Crystal record: RhMnS4 (P21/c)

The starting structure is that of MnS2 (Pa-3), with 1/2 of the Mn replaced by Rh in one ordered arrangement.

How was it computed?
GPAW relaxed the cell in PBEsol, with GPAW's PBE PAW data sets, plane waves to 500 eV, Gaussian smearing of 0.1 eV. A copy was also relaxed with the machine-learned potential PET-OMat-S.

Computing times, on virtual CPUs of a shared server
Method | k-points | One run
PBEsol (GPAW) | 6×6×6 | 3.5 min on 8 CPUs
PET-OMat-S | n/a | under 1 s on 1 CPU
One run is the wall time to compute the 12-atom cell from scratch, at fixed geometry with those k-points, plus any analysis of its bands, orbitals and charges, which differs between methods.

The density of states is a broadened average over interpolated bands, and can be 20% or more from the value at the Fermi level itself. The orbitals' densities at the program's own Fermi level add up to more than the PBEsol density of states. Two such values in three are over 10% too low, and some by half. The properties listed below are for a state with no moment on Mn. The formation energy's elemental references include antiferromagnetic fcc Mn and the S8 molecule.

What does the calculation predict?
Formation energy (eV/atom): PBEsol gives −0.692, PET-OMat-S gives −0.529
Volume per atom (Å³): PBEsol gives 13.84, PET-OMat-S gives 14.32
Bulk modulus (GPa): PET-OMat-S gives 157
Density of states within 0.4 eV of E_F (states/eV per atom): PBEsol gives 0.18

It has no band gap in PBEsol, and the states at the Fermi level are mainly Mn d and S p.

What is known of its stability?
At 0 K, PET-OMat-S finds no imaginary vibration at the zone centre.

Where are the atoms?
The crystal is monoclinic (P21/c). Its primitive cell in POSCAR format:
RhMnS4
1.0
5.4976 0 0.021
0 5.4932 0
0.021 0 5.4982
S Mn Rh
8 2 2
Direct
0.3703 0.109 0.8928
0.1033 0.8755 0.3737
0.8967 0.3755 0.1263
0.6297 0.609 0.6072
0.6297 0.891 0.1072
0.8967 0.1245 0.6263
0.1033 0.6245 0.8737
0.3703 0.391 0.3928
0 0.5 0.5
0 0 0
0.5 0.5 0
0.5 0 0.5